Relaxed structures: MgSn2HgSe4

In MgSn2HgSe4, every Se atom was replaced by S or Te. Each began in the structure of MgSn2HgSe4, and the atoms and the lattice relaxed within its symmetry.

MgSn2HgS4 (P2/m), relaxed in r2SCAN (VASP):
{"group": "P2/m", "cell": {"a": 6.799, "b": 3.941, "c": 7.006, "beta": 110.41}, "sites": [["Hg", "1f", 0, 0.5, 0.5], ["Mg", "1a", 0, 0, 0], ["S", "2m", 0.2394, 0, 0.7618], ["S", "2n", 0.2334, 0.5, 0.2234], ["Sn", "1e", 0.5, 0.5, 0], ["Sn", "1g", 0.5, 0, 0.5]]}

MgSn2HgTe4 (P2/m), relaxed in PBEsol (VASP):
{"group": "P2/m", "cell": {"a": 7.491, "b": 4.316, "c": 7.614, "beta": 110.63}, "sites": [["Hg", "1f", 0, 0.5, 0.5], ["Mg", "1a", 0, 0, 0], ["Sn", "1e", 0.5, 0.5, 0], ["Sn", "1g", 0.5, 0, 0.5], ["Te", "2m", 0.2389, 0, 0.7521], ["Te", "2n", 0.239, 0.5, 0.2348]]}

MgSn2HgS4 (P2/m), held on the lattice of MgSn2HgSe4, relaxed in PBEsol (VASP):
{"group": "P2/m", "cell": {"a": 7.004, "b": 4.079, "c": 7.188, "beta": 110.29}, "sites": [["Hg", "1f", 0, 0.5, 0.5], ["Mg", "1a", 0, 0, 0], ["S", "2m", 0.237, 0, 0.7575], ["S", "2n", 0.2347, 0.5, 0.2268], ["Sn", "1e", 0.5, 0.5, 0], ["Sn", "1g", 0.5, 0, 0.5]]}

MgSn2HgS4 (P2/m), held on the lattice of MgSn2HgSe4, relaxed in r2SCAN (VASP):
{"group": "P2/m", "cell": {"a": 7.089, "b": 4.105, "c": 7.265, "beta": 110.37}, "sites": [["Hg", "1f", 0, 0.5, 0.5], ["Mg", "1a", 0, 0, 0], ["S", "2m", 0.2362, 0, 0.7577], ["S", "2n", 0.2344, 0.5, 0.2243], ["Sn", "1e", 0.5, 0.5, 0], ["Sn", "1g", 0.5, 0, 0.5]]}
